Relaxed structures: ZnSnO3

One point defect at a time was put into ZnSnO3: Zn interstitial; H interstitial. The perfect cell has 40 atoms. Its lattice was held, and the atoms relaxed.

A neutral Zn interstitial in ZnSnO3 (R32), 40-atom cell, relaxed in r2SCAN:
{"group": "R3", "cell": {"a": 10.529, "c": 14.22}, "sites": [["O", "9b", 0.0027, 0.3484, 0.9034], ["O", "9b", 0.0078, 0.1523, 0.4104], ["O", "9b", 0.0085, 0.8447, 0.2314], ["O", "9b", 0.0205, 0.1896, 0.7333], ["O", "9b", 0.0227, 0.6842, 0.734], ["O", "9b", 0.1617, 0.1534, 0.8925], ["O", "9b", 0.1648, 0.6866, 0.2391], ["O", "9b", 0.1691, 0.4872, 0.7335], ["Sn", "3a", 0, 0, 0.3163], ["Sn", "3a", 0, 0, 0.5181], ["Sn", "9b", 0.0007, 0.4997, 0.5053], ["Sn", "9b", 0.0008, 0.4998, 0.297], ["Zn", "3a", 0, 0, 0.1307], ["Zn", "3a", 0, 0, 0.7664], ["Zn", "3a", 0, 0, 0.9651], ["Zn", "9b", 0.1649, 0.8315, 0.3477], ["Zn", "9b", 0.1687, 0.3381, 0.1251]]}

A neutral Zn interstitial in ZnSnO3 (R32), 40-atom cell, relaxed in PBEsol:
{"group": "R3", "cell": {"a": 10.539, "c": 14.207}, "sites": [["O", "9b", 0.0029, 0.3501, 0.9035], ["O", "9b", 0.0082, 0.1531, 0.411], ["O", "9b", 0.0099, 0.8449, 0.2313], ["O", "9b", 0.0201, 0.1891, 0.7333], ["O", "9b", 0.0224, 0.6837, 0.7338], ["O", "9b", 0.1609, 0.1518, 0.8915], ["O", "9b", 0.1647, 0.6882, 0.2391], ["O", "9b", 0.1688, 0.4876, 0.7333], ["Sn", "3a", 0, 0, 0.3166], ["Sn", "3a", 0, 0, 0.519], ["Sn", "9b", 0.0005, 0.4995, 0.5055], ["Sn", "9b", 0.0009, 0.4999, 0.2966], ["Zn", "3a", 0, 0, 0.1311], ["Zn", "3a", 0, 0, 0.7667], ["Zn", "3a", 0, 0, 0.9654], ["Zn", "9b", 0.1649, 0.8314, 0.3482], ["Zn", "9b", 0.1686, 0.338, 0.1248]]}

A neutral Zn interstitial in ZnSnO3 (R32), 40-atom cell, relaxed in r2SCAN+D3(BJ)-ATM:
{"group": "R3", "cell": {"a": 10.509, "c": 14.176}, "sites": [["O", "9b", 0.0031, 0.3489, 0.9033], ["O", "9b", 0.0083, 0.1528, 0.4108], ["O", "9b", 0.0086, 0.8447, 0.2317], ["O", "9b", 0.0205, 0.1896, 0.7332], ["O", "9b", 0.0229, 0.684, 0.7339], ["O", "9b", 0.1613, 0.1527, 0.892], ["O", "9b", 0.1642, 0.687, 0.2389], ["O", "9b", 0.1693, 0.4876, 0.7332], ["Sn", "3a", 0, 0, 0.3168], ["Sn", "3a", 0, 0, 0.5188], ["Sn", "9b", 0.0007, 0.4996, 0.2967], ["Sn", "9b", 0.0007, 0.4999, 0.5053], ["Zn", "3a", 0, 0, 0.1313], ["Zn", "3a", 0, 0, 0.767], ["Zn", "3a", 0, 0, 0.9657], ["Zn", "9b", 0.1647, 0.8313, 0.3477], ["Zn", "9b", 0.1684, 0.3381, 0.125]]}

A neutral H interstitial in ZnSnO3 (R32), 40-atom cell, relaxed in r2SCAN:
41
Lattice="-5.2645 3.0394 -4.7399 0 6.0789 4.7399 5.2645 3.0394 -4.7399" pbc="T T T"
Zn 0.071 6.062 -9.383
O 1.961 6.163 -6.211
O -0.951 7.582 -6.19
O -0.792 4.464 -6.145
Sn 0.14 6.086 -5.385
Zn 0.051 3.019 -4.649
Zn 2.709 7.598 -4.6
O 0.761 4.758 -3.86
O 0.792 7.38 -3.856
O -1.811 9.283 -3.85
O -1.777 2.812 -3.832
O 3.476 2.856 -3.837
O -4.445 4.714 -3.821
O 3.775 6.068 -3.844
O 1.146 10.621 -3.812
O -1.681 6.094 -3.67
Zn 2.673 4.545 -3.178
H -2.249 6.605 -3.059
Zn 0.038 9.098 -3.091
Zn -2.633 4.39 -3.009
Sn -5.213 6.078 -2.37
Sn -2.581 10.629 -2.365
Sn 0.094 6.055 -2.33
O -0.732 1.369 -1.46
O 1.863 3.171 -1.509
O -0.937 4.546 -1.463
O -3.387 5.968 -1.469
O 1.935 5.996 -1.526
O -0.775 7.696 -1.503
O 4.524 7.716 -1.476
O -3.584 9.112 -1.458
O 1.656 9.104 -1.463
Sn 0.061 3.013 -0.575
Sn -2.581 7.596 -0.55
Sn 2.711 7.621 -0.565
Zn 2.64 4.648 -0.149
O 0.869 4.359 0.881
O -1.782 6.228 0.897
O 1.147 7.591 0.886
Zn 0.094 6.054 1.668
Sn -2.54 7.526 2.376

A neutral H interstitial in ZnSnO3 (R32), 40-atom cell, relaxed in PBEsol:
41
Lattice="-5.2696 3.0424 -4.7355 0 6.0848 4.7355 5.2696 3.0424 -4.7355" pbc="T T T"
Zn 0.065 6.069 -9.373
Sn -2.581 4.561 -7.097
O 1.981 6.188 -6.214
O -0.963 7.589 -6.186
O -0.783 4.461 -6.139
Sn 0.153 6.095 -5.394
Zn 0.065 3.024 -4.647
Zn 2.721 7.604 -4.603
O 0.762 4.765 -3.862
O 0.801 7.397 -3.862
O -1.76 2.811 -3.828
O 3.477 2.868 -3.838
O -4.447 4.716 -3.823
O 3.772 6.069 -3.845
O -1.804 9.294 -3.845
O 1.147 10.637 -3.81
O -1.714 6.126 -3.639
Zn 2.671 4.552 -3.155
Zn 0.042 9.11 -3.09
Zn -2.633 4.375 -3.048
H -2.333 6.505 -2.948
Sn -5.222 6.087 -2.371
Sn 0.087 6.069 -2.33
O -0.719 1.356 -1.463
O 1.875 3.192 -1.512
O -0.958 4.553 -1.468
O -3.367 5.991 -1.503
O 1.94 5.978 -1.524
O -0.755 7.73 -1.495
O 4.536 7.739 -1.476
O -3.599 9.129 -1.458
O 1.642 9.108 -1.467
Sn 0.061 3.022 -0.587
Sn -2.577 7.617 -0.554
Sn 2.712 7.62 -0.573
Zn 2.657 4.638 -0.101
O 0.86 4.371 0.875
O -1.783 6.23 0.889
O 1.146 7.598 0.884
Zn 0.095 6.064 1.658
Sn -2.539 7.527 2.379

A neutral H interstitial in ZnSnO3 (R32), 40-atom cell, relaxed in r2SCAN+D3(BJ)-ATM:
41
Lattice="-5.2545 3.0337 -4.7254 0 6.0674 4.7254 5.2545 3.0337 -4.7254" pbc="T T T"
Zn 0.072 6.051 -9.353
O 1.958 6.153 -6.189
O -0.953 7.567 -6.173
O -0.789 4.452 -6.127
Sn 0.137 6.074 -5.368
Zn 0.051 3.013 -4.634
Zn 2.701 7.582 -4.586
O -1.773 2.807 -3.819
O 3.47 2.851 -3.825
O -4.434 4.705 -3.81
O 0.76 4.748 -3.847
O 3.768 6.056 -3.833
O 0.79 7.369 -3.844
O -1.807 9.263 -3.839
O 1.143 10.601 -3.799
O -1.676 6.083 -3.664
Zn 2.668 4.536 -3.166
H -2.242 6.594 -3.053
Zn 0.038 9.082 -3.077
Zn -2.626 4.384 -2.997
Sn -5.203 6.066 -2.362
Sn -2.577 10.608 -2.357
Sn 0.094 6.044 -2.322
O -0.729 1.364 -1.455
O 1.861 3.168 -1.507
O -0.939 4.538 -1.459
O -3.378 5.953 -1.466
O 1.935 5.984 -1.525
O -0.773 7.684 -1.499
O 4.517 7.704 -1.472
O -3.58 9.094 -1.454
O 1.649 9.086 -1.458
Sn 0.06 3.008 -0.575
Sn 2.707 7.607 -0.565
Sn -2.577 7.582 -0.549
Zn 2.634 4.64 -0.147
O 0.869 4.352 0.877
O -1.779 6.215 0.895
O 1.144 7.575 0.882
Zn 0.093 6.042 1.664
Sn -2.536 7.512 2.371
